Relaxed structures: Hg3ZnS2Te2

Superlattices of Hg3ZnS2Te2 and Hg3ZnSe2Te2 were built with (0001) interfaces. Each has n planes of S and then n of Se, and n was varied. Indices refer to the conventional cell of the ordered crystal (P3m1). Each stands free: its atoms and lattice relaxed, so the two kinds of layer share one in-plane lattice. The two pure crystals are given unstrained, in the same structure.

Hg3ZnS2Te2 (P3m1), relaxed in WC (GPAW):
{"group": "P3m1", "cell": {"a": 4.299, "c": 14.132}, "sites": [["Hg", "1a", 0, 0, 0.7654], ["Hg", "1c", "2/3", "1/3", 0.0005], ["Hg", "1c", "2/3", "1/3", 0.4809], ["S", "1a", 0, 0, 0.4249], ["S", "1a", 0, 0, 0.9435], ["Te", "1c", "2/3", "1/3", 0.1988], ["Te", "1c", "2/3", "1/3", 0.6791], ["Zn", "1a", 0, 0, 0.2608]]}

Hg3ZnS2Te2 (P3m1), relaxed in SCAN (VASP):
{"group": "P3m1", "cell": {"a": 4.304, "c": 14.148}, "sites": [["Hg", "1a", 0, 0, 0.7636], ["Hg", "1c", "2/3", "1/3", 0.0022], ["Hg", "1c", "2/3", "1/3", 0.4845], ["S", "1a", 0, 0, 0.4244], ["S", "1a", 0, 0, 0.9412], ["Te", "1c", "2/3", "1/3", 0.1974], ["Te", "1c", "2/3", "1/3", 0.6798], ["Zn", "1a", 0, 0, 0.261]]}

Hg3ZnSeSTe2 (P3m1), 1 + 1 superlattice, relaxed in PBEsol (VASP):
{"group": "P3m1", "cell": {"a": 4.345, "c": 14.282}, "sites": [["Hg", "1a", 0, 0, 0.7671], ["Hg", "1b", "1/3", "2/3", 0.489], ["Hg", "1b", "1/3", "2/3", 0.9973], ["S", "1a", 0, 0, 0.9436], ["Se", "1a", 0, 0, 0.4247], ["Te", "1b", "1/3", "2/3", 0.1942], ["Te", "1b", "1/3", "2/3", 0.6848], ["Zn", "1a", 0, 0, 0.2532]]}

Hg3ZnSeSTe2 (P3m1), 1 + 1 superlattice, relaxed in WC (GPAW):
{"group": "P3m1", "cell": {"a": 4.343, "c": 14.286}, "sites": [["Hg", "1a", 0, 0, 0.7669], ["Hg", "1b", "1/3", "2/3", 0.489], ["Hg", "1b", "1/3", "2/3", 0.9979], ["S", "1a", 0, 0, 0.9437], ["Se", "1a", 0, 0, 0.4242], ["Te", "1b", "1/3", "2/3", 0.1946], ["Te", "1b", "1/3", "2/3", 0.6846], ["Zn", "1a", 0, 0, 0.2531]]}

Hg3ZnSeSTe2 (P3m1), 1 + 1 superlattice, relaxed in SCAN (VASP):
{"group": "P3m1", "cell": {"a": 4.349, "c": 14.287}, "sites": [["Hg", "1a", 0, 0, 0.7652], ["Hg", "1b", "1/3", "2/3", 0.4919], ["Hg", "1b", "1/3", "2/3", 0.9995], ["S", "1a", 0, 0, 0.942], ["Se", "1a", 0, 0, 0.4241], ["Te", "1b", "1/3", "2/3", 0.1935], ["Te", "1b", "1/3", "2/3", 0.6854], ["Zn", "1a", 0, 0, 0.2526]]}

Hg3ZnSeSTe2 (P3m1), 2 + 2 superlattice, relaxed in r2SCAN (VASP):
{"group": "P3m1", "cell": {"a": 4.38, "c": 28.815}, "sites": [["Hg", "1a", 0, 0, 0.3813], ["Hg", "1a", 0, 0, 0.8812], ["Hg", "1b", "1/3", "2/3", 0.2423], ["Hg", "1b", "1/3", "2/3", 0.5061], ["Hg", "1b", "1/3", "2/3", 0.7422], ["Hg", "1b", "1/3", "2/3", 0.9967], ["S", "1a", 0, 0, 0.715], ["S", "1a", 0, 0, 0.9693], ["Se", "1a", 0, 0, 0.2097], ["Se", "1a", 0, 0, 0.4729], ["Te", "1b", "1/3", "2/3", 0.0949], ["Te", "1b", "1/3", "2/3", 0.3401], ["Te", "1b", "1/3", "2/3", 0.6038], ["Te", "1b", "1/3", "2/3", 0.8401], ["Zn", "1a", 0, 0, 0.1244], ["Zn", "1a", 0, 0, 0.6342]]}

Hg3ZnSeSTe2 (P3m1), 2 + 2 superlattice, relaxed in PBEsol (VASP):
{"group": "P3m1", "cell": {"a": 4.346, "c": 28.555}, "sites": [["Hg", "1a", 0, 0, 0.3812], ["Hg", "1a", 0, 0, 0.8811], ["Hg", "1b", "1/3", "2/3", 0.2423], ["Hg", "1b", "1/3", "2/3", 0.5059], ["Hg", "1b", "1/3", "2/3", 0.7418], ["Hg", "1b", "1/3", "2/3", 0.9963], ["S", "1a", 0, 0, 0.7154], ["S", "1a", 0, 0, 0.9695], ["Se", "1a", 0, 0, 0.2101], ["Se", "1a", 0, 0, 0.4731], ["Te", "1b", "1/3", "2/3", 0.0948], ["Te", "1b", "1/3", "2/3", 0.3402], ["Te", "1b", "1/3", "2/3", 0.6038], ["Te", "1b", "1/3", "2/3", 0.8401], ["Zn", "1a", 0, 0, 0.1244], ["Zn", "1a", 0, 0, 0.6341]]}

Hg3ZnSeSTe2 (P3m1), 3 + 3 superlattice, relaxed in r2SCAN (VASP):
{"group": "P3m1", "cell": {"a": 4.383, "c": 43.199}, "sites": [["Hg", "1a", 0, 0, 0.2525], ["Hg", "1a", 0, 0, 0.592], ["Hg", "1a", 0, 0, 0.9193], ["Hg", "1b", "1/3", "2/3", 0.16], ["Hg", "1b", "1/3", "2/3", 0.3357], ["Hg", "1b", "1/3", "2/3", 0.4994], ["Hg", "1b", "1/3", "2/3", 0.6692], ["Hg", "1b", "1/3", "2/3", 0.8267], ["Hg", "1b", "1/3", "2/3", 0.9963], ["S", "1a", 0, 0, 0.6507], ["S", "1a", 0, 0, 0.8086], ["S", "1a", 0, 0, 0.9781], ["Se", "1a", 0, 0, 0.1383], ["Se", "1a", 0, 0, 0.3137], ["Se", "1a", 0, 0, 0.4775], ["Te", "1b", "1/3", "2/3", 0.0618], ["Te", "1b", "1/3", "2/3", 0.2252], ["Te", "1b", "1/3", "2/3", 0.401], ["Te", "1b", "1/3", "2/3", 0.5645], ["Te", "1b", "1/3", "2/3", 0.7345], ["Te", "1b", "1/3", "2/3", 0.892], ["Zn", "1a", 0, 0, 0.0814], ["Zn", "1a", 0, 0, 0.4207], ["Zn", "1a", 0, 0, 0.7547]]}

Hg3ZnSeSTe2 (P3m1), 3 + 3 superlattice, relaxed in PBEsol (VASP):
{"group": "P3m1", "cell": {"a": 4.349, "c": 42.815}, "sites": [["Hg", "1a", 0, 0, 0.2525], ["Hg", "1a", 0, 0, 0.5924], ["Hg", "1a", 0, 0, 0.9194], ["Hg", "1b", "1/3", "2/3", 0.1598], ["Hg", "1b", "1/3", "2/3", 0.3357], ["Hg", "1b", "1/3", "2/3", 0.4993], ["Hg", "1b", "1/3", "2/3", 0.6688], ["Hg", "1b", "1/3", "2/3", 0.8261], ["Hg", "1b", "1/3", "2/3", 0.9959], ["S", "1a", 0, 0, 0.6511], ["S", "1a", 0, 0, 0.8088], ["S", "1a", 0, 0, 0.9783], ["Se", "1a", 0, 0, 0.1386], ["Se", "1a", 0, 0, 0.3138], ["Se", "1a", 0, 0, 0.4779], ["Te", "1b", "1/3", "2/3", 0.0617], ["Te", "1b", "1/3", "2/3", 0.2252], ["Te", "1b", "1/3", "2/3", 0.4011], ["Te", "1b", "1/3", "2/3", 0.5647], ["Te", "1b", "1/3", "2/3", 0.7345], ["Te", "1b", "1/3", "2/3", 0.8918], ["Zn", "1a", 0, 0, 0.0813], ["Zn", "1a", 0, 0, 0.4208], ["Zn", "1a", 0, 0, 0.7545]]}

Hg3ZnSe2Te2 (P3m1), relaxed in PBEsol (VASP):
{"group": "P3m1", "cell": {"a": 4.391, "c": 14.424}, "sites": [["Hg", "1a", 0, 0, 0.7593], ["Hg", "1c", "2/3", "1/3", 0.0041], ["Hg", "1c", "2/3", "1/3", 0.4868], ["Se", "1a", 0, 0, 0.4258], ["Se", "1a", 0, 0, 0.9421], ["Te", "1c", "2/3", "1/3", 0.1989], ["Te", "1c", "2/3", "1/3", 0.6813], ["Zn", "1a", 0, 0, 0.2558]]}

Hg3ZnSe2Te2 (P3m1), relaxed in WC (GPAW):
{"group": "P3m1", "cell": {"a": 4.388, "c": 14.426}, "sites": [["Hg", "1a", 0, 0, 0.7593], ["Hg", "1c", "2/3", "1/3", 0.0046], ["Hg", "1c", "2/3", "1/3", 0.4868], ["Se", "1a", 0, 0, 0.4253], ["Se", "1a", 0, 0, 0.9422], ["Te", "1c", "2/3", "1/3", 0.1993], ["Te", "1c", "2/3", "1/3", 0.6811], ["Zn", "1a", 0, 0, 0.2555]]}

Hg3ZnSe2Te2 (P3m1), relaxed in SCAN (VASP):
{"group": "P3m1", "cell": {"a": 4.388, "c": 14.443}, "sites": [["Hg", "1a", 0, 0, 0.7573], ["Hg", "1c", "2/3", "1/3", 0.0056], ["Hg", "1c", "2/3", "1/3", 0.4895], ["Se", "1a", 0, 0, 0.4258], ["Se", "1a", 0, 0, 0.9398], ["Te", "1c", "2/3", "1/3", 0.1978], ["Te", "1c", "2/3", "1/3", 0.6811], ["Zn", "1a", 0, 0, 0.2571]]}
